Computed properties of Ca2Zn3STe4 (R3m)

This crystal was derived from Mg2Zn3STe4 (R3m; itself made from ZnTe by substitution) by replacing Mg by Ca.

Structure relaxed by r2SCAN in our DFT code. Also run on that structure: the hybrid HSE06 (our DFT code) and r2SCAN+SOC (our DFT code). Relaxed separately: PBEsol (our DFT code).

Computing times, on virtual CPUs of a shared Intel Xeon server
Method | k-points | One run
r2SCAN (our DFT code) | 6×6×6 | 3.6 min on 2 CPUs
PBEsol (our DFT code) | 6×6×6 | 2.4 min on 1 CPU
r2SCAN+SOC (our DFT code) | 6×6×6 | 10 min on 2 CPUs
r2SCAN-L (VASP) | 6×6×6 | not given
RS-DDH (our DFT code) | 4×4×4 | 2.9 min on 4 CPUs
HSE06 (our DFT code) | 4×4×4 | 6.4 min on 4 CPUs
One run is the wall time to compute the 10-atom cell from scratch, at fixed geometry with those k-points, plus any analysis of its bands, orbitals and charges, which differs between methods. One run of RS-DDH (our DFT code) leaves out the run for its permittivity. Semilocal runs correct the energies, forces and stresses of HSE06 (our DFT code) for a coarse k-mesh, and a single run's time leaves them out.

The formation energy's elemental references include the S8 molecule. The HSE06 k-mesh is coarse, which can put its gap about 0.05 eV off.

Property | r2SCAN | HSE06 | PBEsol | r2SCAN+SOC
Band gap (eV) | 1.65 | 2.05 | 1.15 | 1.40
Formation energy (eV/atom) | −1.049 | n/a | −0.845 | n/a
Volume per atom (Å³) | 31.67 | n/a | 30.81 | n/a
Harmonic-mean electron mass (m_e) | 0.163 | 0.168 | 0.129 | n/a
Harmonic-mean hole mass (m_e) | 0.39 | 0.39 | 0.32 | n/a
Long-wavelength refractive index | 2.46 | n/a | n/a | n/a

In r2SCAN the gap is direct; the valence edge is mainly Te p; the conduction edge is mainly Zn s and Te s.

At 0 K, r2SCAN finds a vibration that is very soft or unstable.

The crystal is trigonal (R3m). Its primitive cell in extended XYZ format, in Å:
10
Lattice="0.5357 -3.7914 -2.2107 0 0 -4.4214 18.3456 3.8809 2.2107" pbc="T T T"
Ca 16.713 2.361 0
Ca 13.43 -0.681 -4.421
S 16.14 -0.298 -4.421
Zn 9.168 0.006 -2.211
Zn 5.553 0.785 0
Zn 2.469 -2.229 -4.421
Te 11.79 0.377 -2.211
Te 8.177 1.155 0
Te 5.086 -1.86 -4.421
Te 1.427 -1.087 -2.211

Zn has 4 Te at 2.64 to 2.70 Å.